Relaxed structures: ZrTi2N3

In ZrTi2N3, every Ti atom was replaced by V, Nb or Mo. Each began in the structure of ZrTi2N3, and the atoms and the lattice relaxed within its symmetry.

ZrTi2N3 (P4/nmm), relaxed in PBEsol (our DFT code):
{"group": "P4/nmm", "origin": 2, "cell": {"a": 3.079, "c": 12.971}, "sites": [["N", "2c", 0.25, 0.25, 0.2389], ["N", "2c", 0.25, 0.25, 0.5898], ["N", "2c", 0.25, 0.25, 0.92], ["Ti", "2c", 0.25, 0.25, 0.0801], ["Ti", "2c", 0.25, 0.25, 0.7622], ["Zr", "2c", 0.25, 0.25, 0.4077]]}

ZrTi2N3 (P4/nmm), relaxed in mBEEF (VASP):
{"group": "P4/nmm", "origin": 2, "cell": {"a": 3.093, "c": 13.056}, "sites": [["N", "2c", 0.25, 0.25, 0.2381], ["N", "2c", 0.25, 0.25, 0.5874], ["N", "2c", 0.25, 0.25, 0.9208], ["Ti", "2c", 0.25, 0.25, 0.081], ["Ti", "2c", 0.25, 0.25, 0.7619], ["Zr", "2c", 0.25, 0.25, 0.4047]]}

ZrTi2N3 (P4/nmm), relaxed in r2SCAN+SOC (our DFT code):
{"group": "P4/nmm", "origin": 2, "cell": {"a": 3.1, "c": 13.077}, "sites": [["N", "2c", 0.25, 0.25, 0.2384], ["N", "2c", 0.25, 0.25, 0.5886], ["N", "2c", 0.25, 0.25, 0.9206], ["Ti", "2c", 0.25, 0.25, 0.0804], ["Ti", "2c", 0.25, 0.25, 0.7633], ["Zr", "2c", 0.25, 0.25, 0.4059]]}

ZrTi2N3 (P4/nmm), relaxed in HISS (our DFT code):
{"group": "P4/nmm", "origin": 2, "cell": {"a": 3.072, "c": 12.99}, "sites": [["N", "2c", 0.25, 0.25, 0.2374], ["N", "2c", 0.25, 0.25, 0.5867], ["N", "2c", 0.25, 0.25, 0.9216], ["Ti", "2c", 0.25, 0.25, 0.0819], ["Ti", "2c", 0.25, 0.25, 0.7626], ["Zr", "2c", 0.25, 0.25, 0.4043]]}

ZrTi2N3 (P4/nmm), relaxed in HSE06 (our DFT code):
{"group": "P4/nmm", "origin": 2, "cell": {"a": 3.079, "c": 13.019}, "sites": [["N", "2c", 0.25, 0.25, 0.2382], ["N", "2c", 0.25, 0.25, 0.5883], ["N", "2c", 0.25, 0.25, 0.9208], ["Ti", "2c", 0.25, 0.25, 0.0811], ["Ti", "2c", 0.25, 0.25, 0.7621], ["Zr", "2c", 0.25, 0.25, 0.406]]}

ZrV2N3 (P4/nmm), unstable to distortion according to a learned potential, relaxed in PBEsol (our DFT code):
{"group": "P4/nmm", "origin": 2, "cell": {"a": 3.03, "c": 12.825}, "sites": [["N", "2c", 0.25, 0.25, 0.2339], ["N", "2c", 0.25, 0.25, 0.5862], ["N", "2c", 0.25, 0.25, 0.9235], ["V", "2c", 0.25, 0.25, 0.0805], ["V", "2c", 0.25, 0.25, 0.7732], ["Zr", "2c", 0.25, 0.25, 0.3993]]}

ZrV2N3 (P4/nmm), unstable to distortion according to a learned potential, relaxed in mBEEF (VASP):
{"group": "P4/nmm", "origin": 2, "cell": {"a": 3.03, "c": 13.096}, "sites": [["N", "2c", 0.25, 0.25, 0.2349], ["N", "2c", 0.25, 0.25, 0.5858], ["N", "2c", 0.25, 0.25, 0.9261], ["V", "2c", 0.25, 0.25, 0.0823], ["V", "2c", 0.25, 0.25, 0.7768], ["Zr", "2c", 0.25, 0.25, 0.396]]}

ZrV2N3 (P4/nmm), unstable to distortion according to a learned potential, relaxed in r2SCAN+SOC (our DFT code):
{"group": "P4/nmm", "origin": 2, "cell": {"a": 3.047, "c": 12.964}, "sites": [["N", "2c", 0.25, 0.25, 0.2342], ["N", "2c", 0.25, 0.25, 0.586], ["N", "2c", 0.25, 0.25, 0.9244], ["V", "2c", 0.25, 0.25, 0.0813], ["V", "2c", 0.25, 0.25, 0.7747], ["Zr", "2c", 0.25, 0.25, 0.398]]}

ZrV2N3 (P4/nmm), unstable to distortion according to a learned potential, relaxed in HSE06 (our DFT code):
{"group": "P4/nmm", "origin": 2, "cell": {"a": 3.005, "c": 13.109}, "sites": [["N", "2c", 0.25, 0.25, 0.2366], ["N", "2c", 0.25, 0.25, 0.5835], ["N", "2c", 0.25, 0.25, 0.9269], ["V", "2c", 0.25, 0.25, 0.0866], ["V", "2c", 0.25, 0.25, 0.7776], ["Zr", "2c", 0.25, 0.25, 0.3969]]}

ZrNb2N3 (P4/nmm), unstable to distortion according to a learned potential, relaxed in r2SCAN (our DFT code):
{"group": "P4/nmm", "origin": 2, "cell": {"a": 3.138, "c": 13.642}, "sites": [["N", "2c", 0.25, 0.25, 0.2524], ["N", "2c", 0.25, 0.25, 0.5893], ["N", "2c", 0.25, 0.25, 0.9262], ["Nb", "2c", 0.25, 0.25, 0.0918], ["Nb", "2c", 0.25, 0.25, 0.7623], ["Zr", "2c", 0.25, 0.25, 0.4154]]}

ZrNb2N3 (P4/nmm), unstable to distortion according to a learned potential, relaxed in PBEsol (our DFT code):
{"group": "P4/nmm", "origin": 2, "cell": {"a": 3.125, "c": 13.439}, "sites": [["N", "2c", 0.25, 0.25, 0.2506], ["N", "2c", 0.25, 0.25, 0.5889], ["N", "2c", 0.25, 0.25, 0.9243], ["Nb", "2c", 0.25, 0.25, 0.0895], ["Nb", "2c", 0.25, 0.25, 0.7593], ["Zr", "2c", 0.25, 0.25, 0.4151]]}

ZrNb2N3 (P4/nmm), unstable to distortion according to a learned potential, relaxed in mBEEF (VASP):
{"group": "P4/nmm", "origin": 2, "cell": {"a": 3.119, "c": 13.64}, "sites": [["N", "2c", 0.25, 0.25, 0.253], ["N", "2c", 0.25, 0.25, 0.5898], ["N", "2c", 0.25, 0.25, 0.9268], ["Nb", "2c", 0.25, 0.25, 0.0929], ["Nb", "2c", 0.25, 0.25, 0.7639], ["Zr", "2c", 0.25, 0.25, 0.4156]]}

ZrNb2N3 (P4/nmm), unstable to distortion according to a learned potential, relaxed in r2SCAN+SOC (our DFT code):
{"group": "P4/nmm", "origin": 2, "cell": {"a": 3.138, "c": 13.642}, "sites": [["N", "2c", 0.25, 0.25, 0.2524], ["N", "2c", 0.25, 0.25, 0.5893], ["N", "2c", 0.25, 0.25, 0.9262], ["Nb", "2c", 0.25, 0.25, 0.0918], ["Nb", "2c", 0.25, 0.25, 0.7622], ["Zr", "2c", 0.25, 0.25, 0.4153]]}

ZrNb2N3 (P4/nmm), unstable to distortion according to a learned potential, relaxed in HISS (our DFT code):
{"group": "P4/nmm", "origin": 2, "cell": {"a": 3.112, "c": 13.549}, "sites": [["N", "2c", 0.25, 0.25, 0.252], ["N", "2c", 0.25, 0.25, 0.5875], ["N", "2c", 0.25, 0.25, 0.9263], ["Nb", "2c", 0.25, 0.25, 0.0926], ["Nb", "2c", 0.25, 0.25, 0.7631], ["Zr", "2c", 0.25, 0.25, 0.4133]]}

ZrNb2N3 (P4/nmm), unstable to distortion according to a learned potential, relaxed in HSE06 (our DFT code):
{"group": "P4/nmm", "origin": 2, "cell": {"a": 3.118, "c": 13.569}, "sites": [["N", "2c", 0.25, 0.25, 0.2518], ["N", "2c", 0.25, 0.25, 0.5885], ["N", "2c", 0.25, 0.25, 0.9256], ["Nb", "2c", 0.25, 0.25, 0.0924], ["Nb", "2c", 0.25, 0.25, 0.7617], ["Zr", "2c", 0.25, 0.25, 0.4148]]}

ZrMo2N3 (P4/nmm), unstable to distortion according to a learned potential, relaxed in PBEsol (our DFT code):
{"group": "P4/nmm", "origin": 2, "cell": {"a": 3.054, "c": 13.443}, "sites": [["Mo", "2c", 0.25, 0.25, 0.0686], ["Mo", "2c", 0.25, 0.25, 0.7449], ["N", "2c", 0.25, 0.25, 0.2294], ["N", "2c", 0.25, 0.25, 0.5772], ["N", "2c", 0.25, 0.25, 0.904], ["Zr", "2c", 0.25, 0.25, 0.4058]]}

ZrMo2N3 (P4/nmm), unstable to distortion according to a learned potential, relaxed in mBEEF (VASP):
{"group": "P4/nmm", "origin": 2, "cell": {"a": 3.05, "c": 13.626}, "sites": [["Mo", "2c", 0.25, 0.25, 0.0674], ["Mo", "2c", 0.25, 0.25, 0.7446], ["N", "2c", 0.25, 0.25, 0.2282], ["N", "2c", 0.25, 0.25, 0.5763], ["N", "2c", 0.25, 0.25, 0.9041], ["Zr", "2c", 0.25, 0.25, 0.4028]]}

ZrMo2N3 (P4/nmm), unstable to distortion according to a learned potential, relaxed in r2SCAN+SOC (our DFT code):
{"group": "P4/nmm", "origin": 2, "cell": {"a": 3.066, "c": 13.634}, "sites": [["Mo", "2c", 0.25, 0.25, 0.068], ["Mo", "2c", 0.25, 0.25, 0.7451], ["N", "2c", 0.25, 0.25, 0.2283], ["N", "2c", 0.25, 0.25, 0.5762], ["N", "2c", 0.25, 0.25, 0.904], ["Zr", "2c", 0.25, 0.25, 0.4037]]}

ZrMo2N3 (P4/nmm), unstable to distortion according to a learned potential, relaxed in HISS (our DFT code):
{"group": "P4/nmm", "origin": 2, "cell": {"a": 3.034, "c": 13.554}, "sites": [["Mo", "2c", 0.25, 0.25, 0.0677], ["Mo", "2c", 0.25, 0.25, 0.7442], ["N", "2c", 0.25, 0.25, 0.2274], ["N", "2c", 0.25, 0.25, 0.5752], ["N", "2c", 0.25, 0.25, 0.9059], ["Zr", "2c", 0.25, 0.25, 0.4027]]}

ZrMo2N3 (P4/nmm), unstable to distortion according to a learned potential, relaxed in HSE06 (our DFT code):
{"group": "P4/nmm", "origin": 2, "cell": {"a": 3.043, "c": 13.563}, "sites": [["Mo", "2c", 0.25, 0.25, 0.068], ["Mo", "2c", 0.25, 0.25, 0.7446], ["N", "2c", 0.25, 0.25, 0.2273], ["N", "2c", 0.25, 0.25, 0.5758], ["N", "2c", 0.25, 0.25, 0.905], ["Zr", "2c", 0.25, 0.25, 0.4031]]}

ZrV2N3 (P4/nmm), held on the lattice of ZrTi2N3, relaxed in r2SCAN (our DFT code):
{"group": "P4/nmm", "origin": 2, "cell": {"a": 3.1, "c": 13.076}, "sites": [["N", "2c", 0.25, 0.25, 0.2334], ["N", "2c", 0.25, 0.25, 0.5875], ["N", "2c", 0.25, 0.25, 0.9245], ["V", "2c", 0.25, 0.25, 0.0803], ["V", "2c", 0.25, 0.25, 0.7763], ["Zr", "2c", 0.25, 0.25, 0.3971]]}

ZrV2N3 (P4/nmm), held on the lattice of ZrTi2N3, relaxed in PBEsol (our DFT code):
{"group": "P4/nmm", "origin": 2, "cell": {"a": 3.079, "c": 12.972}, "sites": [["N", "2c", 0.25, 0.25, 0.2333], ["N", "2c", 0.25, 0.25, 0.587], ["N", "2c", 0.25, 0.25, 0.9239], ["V", "2c", 0.25, 0.25, 0.0799], ["V", "2c", 0.25, 0.25, 0.7756], ["Zr", "2c", 0.25, 0.25, 0.398]]}

ZrV2N3 (P4/nmm), held on the lattice of ZrTi2N3, relaxed in mBEEF (VASP):
{"group": "P4/nmm", "origin": 2, "cell": {"a": 3.093, "c": 13.052}, "sites": [["N", "2c", 0.25, 0.25, 0.2346], ["N", "2c", 0.25, 0.25, 0.5881], ["N", "2c", 0.25, 0.25, 0.9252], ["V", "2c", 0.25, 0.25, 0.0815], ["V", "2c", 0.25, 0.25, 0.7745], ["Zr", "2c", 0.25, 0.25, 0.3965]]}

ZrV2N3 (P4/nmm), held on the lattice of ZrTi2N3, relaxed in r2SCAN+SOC (our DFT code):
{"group": "P4/nmm", "origin": 2, "cell": {"a": 3.1, "c": 13.077}, "sites": [["N", "2c", 0.25, 0.25, 0.2334], ["N", "2c", 0.25, 0.25, 0.5875], ["N", "2c", 0.25, 0.25, 0.9245], ["V", "2c", 0.25, 0.25, 0.0803], ["V", "2c", 0.25, 0.25, 0.7763], ["Zr", "2c", 0.25, 0.25, 0.3971]]}

ZrV2N3 (P4/nmm), held on the lattice of ZrTi2N3, relaxed in HSE06 (our DFT code):
{"group": "P4/nmm", "origin": 2, "cell": {"a": 3.079, "c": 13.019}, "sites": [["N", "2c", 0.25, 0.25, 0.2344], ["N", "2c", 0.25, 0.25, 0.587], ["N", "2c", 0.25, 0.25, 0.9261], ["V", "2c", 0.25, 0.25, 0.0845], ["V", "2c", 0.25, 0.25, 0.7747], ["Zr", "2c", 0.25, 0.25, 0.3964]]}
